Sr4Sb2N (I4/mmm)

The starting structure is a calculated one from the Alexandria database (agm001082130).

Our DFT code relaxed the cell in r2SCAN, with our DFT code's soft PAW datasets, plane waves to 500 eV, Gaussian smearing of 0.1 eV. That geometry also served for the hybrid HSE06 (our DFT code). A copy was also relaxed with PBEsol (our DFT code) and the machine-learned potential PET-OMat-S.

Computing times, on virtual CPUs of a shared AMD EPYC server
Method | k-points | One run
r2SCAN (our DFT code) | 8×8×8 | 90 s on 1 CPU
r2SCAN (VASP) | 8×8×8 | not given
PBEsol (our DFT code) | 8×8×8 | 43 s on 1 CPU
SCAN+rVV10 (VASP) | 8×8×8 | not given
r2SCAN+SOC (our DFT code) | 8×8×8 | 74 s on 2 CPUs
HISS (our DFT code) | 8×8×8 | 96 s on 12 CPUs
HSE06 (our DFT code) | 8×8×8 | 35 s on 12 CPUs
PET-OMat-S | n/a | under 1 s on 1 CPU
One run is the wall time to compute the 7-atom cell from scratch, at fixed geometry with those k-points, plus any analysis of its bands, orbitals and charges, which differs between methods.

HSE06 tends to make a metal's bands too wide and its moments too large, so a GGA is often nearer to measurement. The density of states is a broadened average over interpolated bands, and can be 20% or more from the value at the Fermi level itself.

The crystal is tetragonal (I4/mmm). Its primitive cell in JSON:
{"lattice_angstrom": [[0.0, -5.0779, 0.0], [-5.0779, 0.0, 0.0], [2.539, -2.539, -8.5237]], "species": ["N", "Sr", "Sr", "Sr", "Sr", "Sb", "Sb"], "fractional": [[0.0, 0.0, 0.0], [0.5, 0.0, 0.0], [0.0, 0.5, 0.0], [0.163, 0.837, 0.6741], [0.837, 0.163, 0.3259], [0.3615, 0.6385, 0.277], [0.6385, 0.3615, 0.723]]}

At 0 K, PBEsol finds no imaginary vibration at the zone centre.

Property | r2SCAN | HSE06 | PBEsol | PET-OMat-S
Formation energy (eV/atom) | −1.102 | n/a | −0.945 | −0.915
Volume per atom (Å³) | 31.40 | n/a | 30.31 | 31.79
Bulk modulus (GPa) | n/a | n/a | 42 | 38
Density of states at E_F (states/eV per atom) | 0.61 | 0.49 | 0.64 | n/a
Shear modulus (GPa) | n/a | n/a | 21 | 19
Debye temperature from elasticity (K) | n/a | n/a | 225 | 213
Highest phonon at Γ (cm⁻¹) | n/a | n/a | 336 | 319

It has no band gap in r2SCAN, and the states at the Fermi level are mainly Sb p and N p. It has none in HISS or HSE06 either.